Relaxed structures: Cd5ZnS5Se

In Cd5ZnS5Se at 0.5 GPa, every Zn atom was replaced by Mg or Hg. Each began in the structure of Cd5ZnS5Se, and the atoms and the lattice relaxed at 0.5 GPa within its symmetry.

Cd5ZnS5Se (P3m1), at 0.5 GPa, relaxed in r2SCAN:
{"group": "P3m1", "cell": {"a": 4.11, "c": 20.302}, "sites": [["Cd", "1a", 0, 0, 0.1634], ["Cd", "1a", 0, 0, 0.4993], ["Cd", "1c", "2/3", "1/3", 0.3313], ["Cd", "1c", "2/3", "1/3", 0.6668], ["Cd", "1c", "2/3", "1/3", 0.9953], ["S", "1a", 0, 0, 0.0386], ["S", "1a", 0, 0, 0.3744], ["S", "1c", "2/3", "1/3", 0.2065], ["S", "1c", "2/3", "1/3", 0.5424], ["S", "1c", "2/3", "1/3", 0.87], ["Se", "1a", 0, 0, 0.7187], ["Zn", "1a", 0, 0, 0.8393]]}

Cd5MgS5Se (P3m1), at 0.5 GPa, relaxed in r2SCAN:
{"group": "P3m1", "cell": {"a": 4.157, "c": 20.29}, "sites": [["Cd", "1a", 0, 0, 0.1659], ["Cd", "1a", 0, 0, 0.4981], ["Cd", "1c", "2/3", "1/3", 0.332], ["Cd", "1c", "2/3", "1/3", 0.6637], ["Cd", "1c", "2/3", "1/3", 0.9993], ["Mg", "1a", 0, 0, 0.8408], ["S", "1a", 0, 0, 0.0404], ["S", "1a", 0, 0, 0.3726], ["S", "1c", "2/3", "1/3", 0.2065], ["S", "1c", "2/3", "1/3", 0.5387], ["S", "1c", "2/3", "1/3", 0.8739], ["Se", "1a", 0, 0, 0.714]]}

Cd5MgS5Se (P3m1), at 0.5 GPa, relaxed in PBE:
{"group": "P3m1", "cell": {"a": 4.188, "c": 20.456}, "sites": [["Cd", "1a", 0, 0, 0.1657], ["Cd", "1a", 0, 0, 0.4981], ["Cd", "1c", "2/3", "1/3", 0.3319], ["Cd", "1c", "2/3", "1/3", 0.6639], ["Cd", "1c", "2/3", "1/3", 0.9991], ["Mg", "1a", 0, 0, 0.8411], ["S", "1a", 0, 0, 0.0402], ["S", "1a", 0, 0, 0.3727], ["S", "1c", "2/3", "1/3", 0.2064], ["S", "1c", "2/3", "1/3", 0.5389], ["S", "1c", "2/3", "1/3", 0.8738], ["Se", "1a", 0, 0, 0.7142]]}

Cd5HgS5Se (P3m1), at 0.5 GPa, relaxed in r2SCAN:
{"group": "P3m1", "cell": {"a": 4.187, "c": 20.43}, "sites": [["Cd", "1a", 0, 0, 0.1683], ["Cd", "1a", 0, 0, 0.4961], ["Cd", "1c", "2/3", "1/3", 0.0046], ["Cd", "1c", "2/3", "1/3", 0.3322], ["Cd", "1c", "2/3", "1/3", 0.6598], ["Hg", "1a", 0, 0, 0.8385], ["S", "1a", 0, 0, 0.0438], ["S", "1a", 0, 0, 0.3716], ["S", "1c", "2/3", "1/3", 0.2077], ["S", "1c", "2/3", "1/3", 0.5355], ["S", "1c", "2/3", "1/3", 0.8799], ["Se", "1a", 0, 0, 0.708]]}

Cd5HgS5Se (P3m1), at 0.5 GPa, relaxed in PBE:
{"group": "P3m1", "cell": {"a": 4.221, "c": 20.623}, "sites": [["Cd", "1a", 0, 0, 0.1684], ["Cd", "1a", 0, 0, 0.4959], ["Cd", "1c", "2/3", "1/3", 0.0047], ["Cd", "1c", "2/3", "1/3", 0.3322], ["Cd", "1c", "2/3", "1/3", 0.6595], ["Hg", "1a", 0, 0, 0.8385], ["S", "1a", 0, 0, 0.044], ["S", "1a", 0, 0, 0.3716], ["S", "1c", "2/3", "1/3", 0.2078], ["S", "1c", "2/3", "1/3", 0.5354], ["S", "1c", "2/3", "1/3", 0.8801], ["Se", "1a", 0, 0, 0.7079]]}
